Relaxed structures: Na2SrPbCl6

Shear strain was applied to Na2SrPbCl6 between [11-20] and [1-100]. The strain is the decrease of the right angle between them, in hundredths of a radian. Only the atoms relaxed in the strained cells.

Na2SrPbCl6 (R3), +1.12% shear strain between [11-20] and [1-100], relaxed in r2SCAN:
10
Lattice="3.5899 -2.0592 6.3601 0.0233 4.1587 6.3601 -3.6132 -2.0995 6.3601" pbc="T T T"
Pb -0.005 0.004 5.683
Cl -1.173 -1.809 7.637
Cl 2.152 -0.088 7.638
Cl -0.978 1.922 7.643
Na 0.007 0.002 9.543
Cl 0.946 -2.233 10.832
Cl -2.406 0.257 10.835
Cl 1.458 1.953 10.836
Na -3.584 2.057 12.711
Sr -0.006 -0.005 15.215

Na2SrPbCl6 (R3), +1.12% shear strain between [11-20] and [1-100], relaxed in PBEsol:
10
Lattice="3.5741 -2.0501 6.3215 0.0232 4.1404 6.3215 -3.5973 -2.0903 6.3215" pbc="T T T"
Pb -0.005 0.004 5.658
Na -3.592 -2.093 6.328
Cl -1.141 -1.81 7.587
Cl 2.137 -0.058 7.586
Cl -0.996 1.894 7.592
Na 0.007 0.002 9.505
Cl 0.969 -2.248 10.755
Cl -2.431 0.245 10.757
Cl 1.461 1.979 10.759
Sr -0.006 -0.004 15.127

Na2SrPbCl6 (R3), +2.25% shear strain between [11-20] and [1-100], relaxed in r2SCAN:
10
Lattice="3.5781 -2.0388 6.3601 0.0468 4.1587 6.3601 -3.6249 -2.1199 6.3601" pbc="T T T"
Pb -0.011 0.008 5.683
Cl -1.18 -1.805 7.635
Cl 2.151 -0.072 7.637
Cl -0.971 1.927 7.647
Na 0.014 0.004 9.543
Cl 0.93 -2.238 10.83
Cl -2.401 0.233 10.836
Cl 1.468 1.958 10.837
Na -3.566 2.034 12.711
Sr -0.011 -0.01 15.215

Na2SrPbCl6 (R3), +2.25% shear strain between [11-20] and [1-100], relaxed in PBEsol:
10
Lattice="3.5624 -2.0298 6.3215 0.0466 4.1404 6.3215 -3.609 -2.1105 6.3215" pbc="T T T"
Pb -0.011 0.008 5.659
Cl -1.148 -1.806 7.585
Cl 2.136 -0.041 7.584
Cl -0.989 1.899 7.595
Na 0.014 0.004 9.505
Cl 0.953 -2.253 10.753
Cl -2.426 0.221 10.757
Cl 1.471 1.983 10.761
Na -3.551 2.025 12.65
Sr -0.011 -0.009 15.127

Na2SrPbCl6 (R3), +3.38% shear strain between [11-20] and [1-100], relaxed in r2SCAN:
10
Lattice="3.5664 -2.0185 6.3601 0.0703 4.1587 6.3601 -3.6367 -2.1402 6.3601" pbc="T T T"
Pb -0.017 0.013 5.684
Cl -1.187 -1.802 7.632
Cl 2.15 -0.055 7.636
Cl -0.964 1.932 7.651
Na 0.02 0.006 9.543
Cl 0.914 -2.243 10.828
Cl -2.396 0.21 10.836
Cl 1.479 1.963 10.839
Na -3.549 2.011 12.71
Sr -0.017 -0.015 15.215

Na2SrPbCl6 (R3), +3.38% shear strain between [11-20] and [1-100], relaxed in PBEsol:
10
Lattice="3.5507 -2.0096 6.3215 0.07 4.1404 6.3215 -3.6207 -2.1308 6.3215" pbc="T T T"
Pb -0.016 0.012 5.659
Cl -1.155 -1.802 7.583
Cl 2.135 -0.024 7.582
Cl -0.982 1.904 7.599
Na 0.021 0.006 9.505
Cl 0.936 -2.258 10.751
Cl -2.422 0.196 10.757
Cl 1.482 1.987 10.762
Na -3.533 2.002 12.65
Sr -0.017 -0.013 15.127
